Relaxed structures: TiSiC2

One point defect at a time was put into strained TiSiC2: Si-on-C antisite (next to 1 Si and 3 Ti); C vacancy (next to 3 Si and 1 Ti). The perfect cell has 64 atoms. Its lattice was held, and the atoms relaxed.

TiSiC2 (R3m), under -1% of biaxial strain in the (0001) plane (on the ordered crystal's own axes), relaxed in PBEsol:
{"group": "R3m", "cell": {"a": 3.138, "c": 16.072}, "sites": [["C", "3a", 0, 0, 0.5054], ["C", "3a", 0, 0, 0.9931], ["Si", "3a", 0, 0, 0.8749], ["Ti", "3a", 0, 0, 0.3765]]}

A neutral Si-on-C antisite (next to 1 Si and 3 Ti) in TiSiC2 (R3m), under -1% of biaxial strain in the (0001) plane (on the ordered crystal's own axes), 64-atom cell, relaxed in PBEsol:
{"group": "R3m", "cell": {"a": 12.551, "c": 16.072}, "sites": [["C", "3a", 0, 0, 0.4941], ["C", "9b", 0.0013, 0.5007, 0.4955], ["C", "9b", 0.0014, 0.5007, 0.007], ["C", "9b", 0.0836, 0.1673, 0.6708], ["C", "9b", 0.0862, 0.1724, 0.1656], ["C", "9b", 0.1666, 0.0833, 0.821], ["C", "9b", 0.1692, 0.0846, 0.3417], ["C", "18c", 0.0008, 0.2507, 0.495], ["C", "18c", 0.0817, 0.4139, 0.6749], ["Si", "3a", 0, 0, 0.0087], ["Si", "3a", 0, 0, 0.1497], ["Si", "9b", 0.0017, 0.5008, 0.1234], ["Si", "9b", 0.0834, 0.1668, 0.7888], ["Si", "9b", 0.167, 0.0835, 0.4592], ["Si", "18c", 0.0828, 0.4151, 0.7924], ["Ti", "3a", 0, 0, 0.622], ["Ti", "9b", 0.0029, 0.5014, 0.625], ["Ti", "9b", 0.0828, 0.1656, 0.2932], ["Ti", "9b", 0.1939, 0.097, 0.9459], ["Ti", "18c", 0.0851, 0.4155, 0.29]]}

A neutral C vacancy (next to 3 Si and 1 Ti) in TiSiC2 (R3m), under -1% of biaxial strain in the (0001) plane (on the ordered crystal's own axes), 64-atom cell, relaxed in PBEsol:
{"group": "R3m", "cell": {"a": 12.551, "c": 16.072}, "sites": [["C", "3a", 0, 0, 0.5069], ["C", "9b", 0.0006, 0.5003, 0.5072], ["C", "9b", 0.0011, 0.5005, 0.9944], ["C", "9b", 0.08, 0.1601, 0.1712], ["C", "9b", 0.0833, 0.1666, 0.662], ["C", "9b", 0.1646, 0.0823, 0.8433], ["C", "9b", 0.1661, 0.083, 0.3272], ["C", "18c", 0.0001, 0.2503, 0.5069], ["C", "18c", 0.001, 0.2523, 0.9952], ["Si", "3a", 0, 0, 0.6252], ["Si", "9b", 0.0829, 0.1658, 0.2904], ["Si", "9b", 0.1673, 0.3345, 0.9583], ["Si", "9b", 0.1766, 0.0883, 0.9587], ["Si", "18c", 0.0847, 0.4171, 0.2915], ["Ti", "3a", 0, 0, 0.1113], ["Ti", "9b", 0.0834, 0.1669, 0.7915], ["Ti", "9b", 0.1667, 0.0834, 0.4566], ["Ti", "9b", 0.1669, 0.3338, 0.4577], ["Ti", "18c", 0.0848, 0.4178, 0.7908]]}
